Monoclinic SbTaF8 from first principles

The starting structure is that of PbF4 (I4/mmm), with Pb replaced by equal parts of Sb and Ta in one ordered arrangement.

PBE+D3(BJ): plane-wave DFT (VASP), gave the structure

Computing times, on virtual CPUs of a shared server
Method | k-points | One run
PBE+D3(BJ) (VASP) | 8×8×4 | 2.8 min on 12 CPUs
One run is the wall time to compute the 10-atom cell from scratch, at fixed geometry with those k-points, plus any analysis of its bands, orbitals and charges, which differs between methods.

A machine-learned potential finds that this structure, once disturbed, distorts and gains at least 134 meV per atom.

Method | Band gap (eV) | Formation energy (eV/atom) | Volume per atom (Å³)
PBE+D3(BJ) | 0.47 | −2.638 | 15.02

In PBE+D3(BJ) the gap is indirect; the valence edge is mainly F p and Sb s; the conduction edge is mainly Ta d.

The crystal is monoclinic (C2/m). Its primitive cell in extended XYZ format, in Å:
10
Lattice="4.5003 -2.1016 -0.0719 4.5003 2.1016 -0.0719 -4.253 0 8.0061" pbc="T T T"
F -0.452 0 4.859
F 5.96 0 5.52
F 4.5 0 -0.072
F 3.055 0 6.663
F 1.693 0 1.199
F -1.213 0 2.342
F 2.374 0 3.931
F 5.2 0 3.004
Sb 0 0 0
Ta -2.127 0 4.003

Ta has 6 F at 1.88 to 2.10 Å; Sb has 6 F at 2.07 to 2.64 Å.